Computed properties of ZnZr3 (Cmcm)

This crystal was modelled from MgZr3 (Cmcm) by replacing Mg by Zn.

We optimised the atoms and lattice with plane-wave PBEsol in our DFT code, keeping the symmetry. For comparison we relaxed it with optB88-vdW (VASP).

Computing times, on virtual CPUs of a shared AMD EPYC server
Method | k-points | One run
PBEsol (our DFT code) | 7×7×7 | 38 s on 1 CPU
optB88-vdW (VASP) | 7×7×7 | not given
One run is the wall time to compute the 8-atom cell from scratch, at fixed geometry with those k-points, plus any analysis of its bands, orbitals and charges, which differs between methods.

A machine-learned potential finds that this structure, once disturbed, distorts and gains at least 26 meV per atom. The density of states is a broadened average over interpolated bands, and can be 20% or more from the value at the Fermi level itself.

Property | Method and value
Formation energy (eV/atom) | PBEsol gives −0.081, optB88-vdW gives −0.079
Volume per atom (Å³) | PBEsol gives 19.98, optB88-vdW gives 20.74
Density of states at E_F (states/eV per atom) | PBEsol gives 1.31, optB88-vdW gives 1.34
Highest phonon at Γ (cm⁻¹) | PBEsol gives 204

It has no band gap in PBEsol, and the states at the Fermi level are mainly Zr d. GAM in the program VASP has no result, as it relaxes the crystal to another structure. r2SCAN in our DFT code has no result, as it relaxes the crystal to another structure.

At 0 K, PBEsol finds it unstable, with imaginary vibration at the zone centre (down to 65i cm⁻¹).

{"space_group": "Cmcm (No. 63)", "abc_angstrom": [6.557, 9.826, 4.961], "angles": [90, 90, 90], "sites": [["Zn", "4c", 0, 0.1568, 0.75], ["Zr", "4c", 0, 0.3887, 0.25], ["Zr", "8g", 0.222, 0.1102, 0.25]]}